Relaxed structures: In4GaSb5

Hydrostatic pressure was applied to In4GaSb5. The atoms and the lattice relaxed at each pressure.

In4GaSb5 (R3m), at 1.5 GPa, relaxed in PBE (VASP):
{"group": "R3m", "cell": {"a": 4.579, "c": 56.122}, "sites": [["Ga", "3a", 0, 0, 0.4002], ["In", "3a", 0, 0, 0.0019], ["In", "3a", 0, 0, 0.1992], ["In", "3a", 0, 0, 0.6005], ["In", "3a", 0, 0, 0.7979], ["Sb", "3a", 0, 0, 0.1488], ["Sb", "3a", 0, 0, 0.3526], ["Sb", "3a", 0, 0, 0.5501], ["Sb", "3a", 0, 0, 0.7473], ["Sb", "3a", 0, 0, 0.9514]]}

In4GaSb5 (R3m), at 3 GPa, relaxed in PBE (VASP):
{"group": "R3m", "cell": {"a": 4.531, "c": 55.566}, "sites": [["Ga", "3a", 0, 0, 0.5997], ["In", "3a", 0, 0, 0.2022], ["In", "3a", 0, 0, 0.3995], ["In", "3a", 0, 0, 0.8008], ["In", "3a", 0, 0, 0.9981], ["Sb", "3a", 0, 0, 0.0486], ["Sb", "3a", 0, 0, 0.2528], ["Sb", "3a", 0, 0, 0.4499], ["Sb", "3a", 0, 0, 0.6473], ["Sb", "3a", 0, 0, 0.8512]]}

In4GaSb5 (R3m), at 6 GPa, relaxed in PBE (VASP):
{"group": "R3m", "cell": {"a": 4.452, "c": 54.647}, "sites": [["Ga", "3a", 0, 0, 0.4005], ["In", "3a", 0, 0, 0.0019], ["In", "3a", 0, 0, 0.1991], ["In", "3a", 0, 0, 0.6005], ["In", "3a", 0, 0, 0.7977], ["Sb", "3a", 0, 0, 0.1487], ["Sb", "3a", 0, 0, 0.3528], ["Sb", "3a", 0, 0, 0.5501], ["Sb", "3a", 0, 0, 0.7471], ["Sb", "3a", 0, 0, 0.9515]]}
